Relaxed structures: Mg2GeO4

In Mg2GeO4, one O atom in 32 was replaced by H or Br. All runs used one cell of 56 atoms, in which the atoms and the lattice relaxed.

H substituting for O in Mg2GeO4 (Fd-3m), 1 in 32, spin-polarized, relaxed in HSE06:
{"group": "R3m", "cell": {"a": 11.652, "c": 14.44}, "sites": [["Ge", "3a", 0, 0, 0.0077], ["Ge", "3a", 0, 0, 0.2519], ["Ge", "9b", 0.0016, 0.5008, 0.9997], ["Ge", "9b", 0.1678, 0.3356, 0.5833], ["H", "3a", 0, 0, 0.8452], ["Mg", "3a", 0, 0, 0.6232], ["Mg", "9b", 0.0035, 0.5017, 0.6269], ["Mg", "9b", 0.0842, 0.1684, 0.7846], ["Mg", "9b", 0.1672, 0.0836, 0.4583], ["Mg", "18c", 0.0829, 0.416, 0.7941], ["O", "3a", 0, 0, 0.3755], ["O", "9b", 0.0846, 0.1693, 0.5415], ["O", "9b", 0.085, 0.17, 0.0491], ["O", "9b", 0.1668, 0.3337, 0.21], ["O", "9b", 0.167, 0.0835, 0.2114], ["O", "9b", 0.1676, 0.3352, 0.7067], ["O", "9b", 0.1683, 0.0842, 0.7052], ["O", "18c", 0.0004, 0.2457, 0.8749], ["O", "18c", 0.0006, 0.2508, 0.3755]]}

H substituting for O in Mg2GeO4 (Fd-3m), 1 in 32, spin-polarized, relaxed in PBEsol:
{"group": "R3m", "cell": {"a": 11.683, "c": 14.46}, "sites": [["Ge", "3a", 0, 0, 0.0054], ["Ge", "3a", 0, 0, 0.2515], ["Ge", "9b", 0.0014, 0.5007, 0.9998], ["Ge", "9b", 0.1678, 0.3356, 0.5831], ["H", "3a", 0, 0, 0.8513], ["Mg", "3a", 0, 0, 0.6232], ["Mg", "9b", 0.0033, 0.5017, 0.6269], ["Mg", "9b", 0.0844, 0.1688, 0.7848], ["Mg", "9b", 0.1672, 0.0836, 0.4581], ["Mg", "18c", 0.0831, 0.4163, 0.7939], ["O", "3a", 0, 0, 0.3759], ["O", "9b", 0.0843, 0.1685, 0.5413], ["O", "9b", 0.0854, 0.1708, 0.0485], ["O", "9b", 0.1669, 0.3339, 0.2095], ["O", "9b", 0.1672, 0.0836, 0.7058], ["O", "9b", 0.1677, 0.3353, 0.7071], ["O", "9b", 0.1677, 0.0839, 0.2112], ["O", "18c", 0.0001, 0.2507, 0.3757], ["O", "18c", 0.0011, 0.2458, 0.8745]]}

H substituting for O in Mg2GeO4 (Fd-3m), 1 in 32, spin-polarized, relaxed in r2SCAN:
{"group": "R3m", "cell": {"a": 11.654, "c": 14.438}, "sites": [["Ge", "3a", 0, 0, 0.007], ["Ge", "3a", 0, 0, 0.2518], ["Ge", "9b", 0.0016, 0.5008, 0.9997], ["Ge", "9b", 0.1677, 0.3355, 0.5833], ["H", "3a", 0, 0, 0.8453], ["Mg", "3a", 0, 0, 0.6232], ["Mg", "9b", 0.0034, 0.5017, 0.627], ["Mg", "9b", 0.0842, 0.1684, 0.7848], ["Mg", "9b", 0.1672, 0.0836, 0.4582], ["Mg", "18c", 0.0829, 0.416, 0.7941], ["O", "3a", 0, 0, 0.3757], ["O", "9b", 0.0845, 0.1689, 0.5414], ["O", "9b", 0.0851, 0.1702, 0.049], ["O", "9b", 0.1668, 0.3337, 0.2098], ["O", "9b", 0.1673, 0.0837, 0.2114], ["O", "9b", 0.1676, 0.3352, 0.7069], ["O", "9b", 0.168, 0.084, 0.7053], ["O", "18c", 0.0003, 0.2508, 0.3756], ["O", "18c", 0.0007, 0.2458, 0.8748]]}

Br substituting for O in Mg2GeO4 (Fd-3m), 1 in 32, spin-polarized, relaxed in HSE06:
{"group": "R3m", "cell": {"a": 11.776, "c": 14.505}, "sites": [["Br", "3a", 0, 0, 0.8911], ["Ge", "3a", 0, 0, 0.0631], ["Ge", "3a", 0, 0, 0.2486], ["Ge", "9b", 0.001, 0.5005, 0.9988], ["Ge", "9b", 0.1679, 0.3359, 0.5793], ["Mg", "3a", 0, 0, 0.6206], ["Mg", "9b", 0.0046, 0.5023, 0.6251], ["Mg", "9b", 0.0898, 0.1796, 0.7765], ["Mg", "9b", 0.1662, 0.0831, 0.4559], ["Mg", "18c", 0.003, 0.2547, 0.1277], ["O", "3a", 0, 0, 0.3725], ["O", "9b", 0.0844, 0.1689, 0.54], ["O", "9b", 0.0892, 0.1785, 0.0504], ["O", "9b", 0.1673, 0.0837, 0.7046], ["O", "9b", 0.1682, 0.3364, 0.2099], ["O", "9b", 0.1701, 0.3402, 0.7025], ["O", "9b", 0.1705, 0.0853, 0.2116], ["O", "18c", 0.0021, 0.2513, 0.3741], ["O", "18c", 0.0828, 0.4158, 0.5384]]}

Br substituting for O in Mg2GeO4 (Fd-3m), 1 in 32, spin-polarized, relaxed in PBEsol:
{"group": "R3m", "cell": {"a": 11.807, "c": 14.539}, "sites": [["Br", "3a", 0, 0, 0.8916], ["Ge", "3a", 0, 0, 0.0624], ["Ge", "3a", 0, 0, 0.25], ["Ge", "9b", 0.001, 0.5005, 0.9989], ["Ge", "9b", 0.1681, 0.3361, 0.5793], ["Mg", "3a", 0, 0, 0.6208], ["Mg", "9b", 0.0043, 0.5021, 0.6249], ["Mg", "9b", 0.0897, 0.1794, 0.7766], ["Mg", "9b", 0.1665, 0.0832, 0.4563], ["Mg", "18c", 0.003, 0.2547, 0.1274], ["O", "3a", 0, 0, 0.3739], ["O", "9b", 0.0842, 0.1684, 0.54], ["O", "9b", 0.09, 0.1799, 0.0504], ["O", "9b", 0.1665, 0.0833, 0.7049], ["O", "9b", 0.1682, 0.3365, 0.2095], ["O", "9b", 0.1699, 0.085, 0.2107], ["O", "9b", 0.1705, 0.341, 0.7031], ["O", "18c", 0.0006, 0.2507, 0.8715], ["O", "18c", 0.0013, 0.2507, 0.374]]}

Br substituting for O in Mg2GeO4 (Fd-3m), 1 in 32, spin-polarized, relaxed in r2SCAN:
{"group": "R3m", "cell": {"a": 11.781, "c": 14.501}, "sites": [["Br", "3a", 0, 0, 0.8912], ["Ge", "3a", 0, 0, 0.063], ["Ge", "3a", 0, 0, 0.2483], ["Ge", "9b", 0.001, 0.5005, 0.9988], ["Ge", "9b", 0.1679, 0.3358, 0.5793], ["Mg", "3a", 0, 0, 0.6207], ["Mg", "9b", 0.0045, 0.5022, 0.6251], ["Mg", "9b", 0.0898, 0.1795, 0.7767], ["Mg", "9b", 0.1662, 0.0831, 0.4558], ["Mg", "18c", 0.0028, 0.2546, 0.1276], ["O", "3a", 0, 0, 0.3725], ["O", "9b", 0.0843, 0.1685, 0.5399], ["O", "9b", 0.0894, 0.1787, 0.0504], ["O", "9b", 0.167, 0.0835, 0.7047], ["O", "9b", 0.1682, 0.3364, 0.2096], ["O", "9b", 0.1702, 0.3404, 0.7028], ["O", "9b", 0.1711, 0.0856, 0.2115], ["O", "18c", 0.0017, 0.2512, 0.3741], ["O", "18c", 0.0826, 0.4159, 0.5384]]}
